Tetragonal Li12WMoN8 from first principles

The starting structure is that of Li6WN4 (P4_2/nmc), with half of the W replaced by Mo in one ordered arrangement.

We optimised the atoms and lattice with plane-wave PBEsol in VASP, keeping the symmetry. We then ran the hybrid HSE06@PBE (GPAW) on the result. For comparison we relaxed it with the machine-learned potential PET-OMat-S.

Computing times, on virtual CPUs of a shared server
Method | k-points | One run
PBEsol (VASP) | 3×3×4 | not given
r2SCAN (VASP) | 3×3×4 | not given
HSE06@PBE (GPAW) | 2×2×3 | 2 min on 4 CPUs
PET-OMat-S | n/a | under 1 s on 1 CPU
One run is the wall time to compute the 22-atom cell from scratch, at fixed geometry with those k-points, plus any analysis of its bands, orbitals and charges, which differs between methods.

Spin-orbit coupling is left out of the properties listed below, though the crystal holds W. In PBEsol, the conduction edge lies off the points of symmetry and was only roughly located, which at times puts the electron mass 10% or more off.

Property | Method and value
Band gap (eV) | PBEsol gives 2.86, HSE06@PBE gives 4.18
Formation energy (eV/atom) | PBEsol gives −0.845, PET-OMat-S gives −0.831
Volume per atom (Å³) | PBEsol gives 9.74, PET-OMat-S gives 9.96
Bulk modulus (GPa) | PET-OMat-S gives 82
Harmonic-mean electron mass (m_e) | PBEsol gives 2.709

In PBEsol the gap is indirect; the valence edge is mainly N p; the conduction edge is mainly Mo d and N p.

At 0 K, PET-OMat-S finds no imaginary vibration in a supercell of 44 atoms.

The crystal is tetragonal (P-4m2). Its primitive cell in fractional coordinates:
a, b, c = 6.626, 6.626, 4.88 Å; α, β, γ = 90°, 90°, 90°
Li 0.714 0.714 0.5
Li 0.2122 0.7878 0
Li 0.7878 0.2122 0
Li 0.286 0.286 0.5
Li 0.7878 0.7878 0
Li 0.286 0.714 0.5
Li 0.714 0.286 0.5
Li 0.2122 0.2122 0
Li 0 0.5 0.9204
Li 0 0.5 0.42
Li 0.5 0 0.0796
Li 0.5 0 0.58
N 0.743 0.5 0.1998
N 0.257 0.5 0.1998
N 0 0.2416 0.6985
N 0 0.7584 0.6985
N 0.5 0.257 0.8002
N 0.7584 0 0.3015
N 0.2416 0 0.3015
N 0.5 0.743 0.8002
Mo 0 0 0.5
W 0.5 0.5 0